Crystal record: Sr4Sc4InGa3 (I4mm)

This crystal was modelled from SrScIn (P4/nmm) by replacing 75% of the In by Ga in an ordered pattern.

Method
We optimised the atoms and lattice with plane-wave r2SCAN, keeping the symmetry. For comparison we relaxed it with the hybrid HSE06, PBEsol and the machine-learned potential PET-MAD-S 1.6.

Computing times, on virtual CPUs of a shared AMD EPYC server
Method | k-points | One run
r2SCAN | 5×5×5 | 84 s on 1 CPU
PBEsol | 5×5×5 | 44 s on 1 CPU
r2SCAN (second run) | 5×5×5 | 62 s on 1 CPU
HSE06 | 5×5×5 | 56 s on 8 CPUs
PET-MAD-S 1.6 | n/a | under 1 s on 1 CPU
One run is the wall time to compute the 12-atom cell from scratch, at fixed geometry with those k-points, plus any analysis of its bands, orbitals and charges, which differs between methods.

The density of states is a broadened average over interpolated bands, and can be 20% or more from the value at the Fermi level itself. A review of the runs doubts the band gap from r2SCAN (second run), as a threshold in the analysis may have set a very small gap to zero, or decided whether a gap counts as direct.

Structure
Tetragonal, I4mm (No. 107), with a = 6.957 Å, c = 14.698 Å
Sc 8c (0.246, 0.246, 0.2477)
Sr 4b (0, 1/2, 0.4293), 2a (0, 0, 0.5698), 2a (0, 0, 0.0741)
Ga 4b (0, 1/2, 0.1539), 2a (0, 0, 0.3454)
In 2a (0, 0, 0.8535)

Properties
Property | Method and value
Band gap (eV) | r2SCAN gives 0.04, HSE06 gives 0.23, PBEsol gives 0.00
Formation energy (eV/atom) | r2SCAN gives −0.466, HSE06 gives −0.434, PBEsol gives −0.376, PET-MAD-S 1.6 gives −0.501
Volume per atom (Å³) | r2SCAN gives 29.64, HSE06 gives 29.93, PBEsol gives 28.57, PET-MAD-S 1.6 gives 29.28
Bulk modulus (GPa) | PBEsol gives 39, PET-MAD-S 1.6 gives 45
Density of states within 0.4 eV of E_F (states/eV per atom) | PBEsol gives 0.71
Shear modulus (GPa) | PBEsol gives 20, PET-MAD-S 1.6 gives 24

r2SCAN in a DFT program disagrees on the density of states within 0.4 eV of E_F, giving 0.53 states/eV per atom.

Stability
At 0 K, r2SCAN finds no imaginary vibration at the zone centre. Its r2SCAN energy of mixing from SrScIn and SrScGa in the P4/nmm structure is +6 meV/atom.